Relaxed structures: PbSn3O4

Sheets with different numbers of (001) layers were taken from layered PbSn3O4, stacked as in the bulk. Indices refer to the conventional cell of the ordered crystal (Amm2). On the tetragonal axes of the simpler crystal in which Sn and Pb aren't told apart, (001) is of the type {001}. Each sheet stands free in vacuum, and its atoms and in-plane lattice relaxed.

PbSn3O4 (Amm2), relaxed in PBE+D3(BJ) (GPAW):
{"group": "Amm2", "cell": {"a": 3.924, "b": 7.597, "c": 9.646}, "sites": [["O", "2a", 0, 0, 0.0076], ["O", "2a", 0, 0, 0.4922], ["O", "4e", 0.5, 0.2398, 0.9927], ["Pb", "2b", 0.5, 0, 0.6303], ["Sn", "2b", 0.5, 0, 0.1197], ["Sn", "4d", 0, 0.2489, 0.8824]]}

A sheet of PbSn3O4 (Amm2), 1 layer, relaxed in PBE+D3(BJ) (GPAW):
8
Lattice="7.2494 0 0 0 4.0677 0 0 0 15.3946" pbc="T T F"
Pb 3.625 2.034 6.5
Sn 0 2.034 6.616
O 0 0 7.622
O 3.625 0 7.676
O 1.752 2.034 7.892
O 5.498 2.034 7.892
Sn 1.8 0 8.932
Sn 5.449 0 8.932

A sheet of PbSn3O4 (Amm2), 2 layers, relaxed in PBE+D3(BJ) (GPAW):
16
Lattice="7.4727 0 0 0 3.9713 0 0 0 20.218" pbc="T T F"
Pb 3.736 1.986 6.476
Sn 0 1.986 6.564
O 0 0 7.617
O 3.736 0 7.712
O 1.809 1.986 7.792
O 5.663 1.986 7.792
Sn 1.861 0 8.883
Sn 5.611 0 8.883
Pb 0 1.986 11.387
Sn 3.736 1.986 11.473
O 3.736 0 12.5
O 0 0 12.645
O 1.949 1.986 12.699
O 5.523 1.986 12.699
Sn 1.897 0 13.792
Sn 5.576 0 13.792
